Relaxed structures: CsNiC2N2Br

In CsNiC2N2Br, a fraction x of the Ni atoms was replaced by Pd. Every composition used one cell of 14 atoms with 2 of these sites, and the atoms and the lattice relaxed.

CsNiC2N2Br (I4/mmm), spin-polarized, relaxed in PBEsol (VASP):
{"group": "I4/mmm", "cell": {"a": 7.048, "c": 11.248}, "sites": [["Br", "4e", 0, 0, 0.2688], ["C", "8h", 0.1832, 0.1832, 0], ["Cs", "4d", 0, 0.5, 0.25], ["N", "8h", 0.199, 0.199, 0.5], ["Ni", "2a", 0, 0, 0], ["Ni", "2b", 0, 0, 0.5]]}

CsNiC2N2Br (I4/mmm), spin-polarized, relaxed in optPBE-vdW (VASP):
{"group": "I4/mmm", "cell": {"a": 7.177, "c": 11.582}, "sites": [["Br", "4e", 0, 0, 0.2703], ["C", "8h", 0.1834, 0.1834, 0], ["Cs", "4d", 0, 0.5, 0.25], ["N", "8h", 0.201, 0.201, 0.5], ["Ni", "2a", 0, 0, 0], ["Ni", "2b", 0, 0, 0.5]]}

CsNiC2N2Br (I4/mmm), spin-polarized, relaxed in r2SCANh (VASP):
{"group": "I4/mmm", "cell": {"a": 7.141, "c": 11.538}, "sites": [["Br", "4e", 0, 0, 0.2734], ["C", "8h", 0.1827, 0.1827, 0], ["Cs", "4d", 0, 0.5, 0.25], ["N", "8h", 0.2022, 0.2022, 0.5], ["Ni", "2a", 0, 0, 0], ["Ni", "2b", 0, 0, 0.5]]}

Cs2NiPdC4N4Br2 (I4/mmm), spin-polarized, relaxed in PBEsol (VASP):
{"group": "I4/mmm", "cell": {"a": 7.221, "c": 11.641}, "sites": [["Br", "4e", 0, 0, 0.277], ["C", "8h", 0.1923, 0.1923, 0], ["Cs", "4d", 0, 0.5, 0.25], ["N", "8h", 0.193, 0.193, 0.5], ["Ni", "2b", 0, 0, 0.5], ["Pd", "2a", 0, 0, 0]]}

Cs2NiPdC4N4Br2 (I4/mmm), spin-polarized, relaxed in optPBE-vdW (VASP):
{"group": "I4/mmm", "cell": {"a": 7.344, "c": 11.903}, "sites": [["Br", "4e", 0, 0, 0.2768], ["C", "8h", 0.1923, 0.1923, 0], ["Cs", "4d", 0, 0.5, 0.25], ["N", "8h", 0.195, 0.195, 0.5], ["Ni", "2b", 0, 0, 0.5], ["Pd", "2a", 0, 0, 0]]}

Cs2NiPdC4N4Br2 (I4/mmm), spin-polarized, relaxed in r2SCANh (VASP):
{"group": "I4/mmm", "cell": {"a": 7.306, "c": 11.885}, "sites": [["Br", "4e", 0, 0, 0.2797], ["C", "8h", 0.1914, 0.1914, 0], ["Cs", "4d", 0, 0.5, 0.25], ["N", "8h", 0.1963, 0.1963, 0.5], ["Ni", "2b", 0, 0, 0.5], ["Pd", "2a", 0, 0, 0]]}

CsPdC2N2Br (I4/mmm), relaxed in PBEsol (VASP):
{"group": "I4/mmm", "cell": {"a": 7.156, "c": 13.452}, "sites": [["Br", "4e", 0, 0, 0.2475], ["C", "8h", 0.1932, 0.1932, 0], ["Cs", "4d", 0, 0.5, 0.25], ["N", "8h", 0.1914, 0.1914, 0.5], ["Pd", "2a", 0, 0, 0], ["Pd", "2b", 0, 0, 0.5]]}

CsPdC2N2Br (I4/mmm), relaxed in optPBE-vdW (VASP):
{"group": "I4/mmm", "cell": {"a": 7.263, "c": 13.449}, "sites": [["Br", "4e", 0, 0, 0.2493], ["C", "8h", 0.1937, 0.1937, 0], ["Cs", "4d", 0, 0.5, 0.25], ["N", "8h", 0.1925, 0.1925, 0.5], ["Pd", "2a", 0, 0, 0], ["Pd", "2b", 0, 0, 0.5]]}
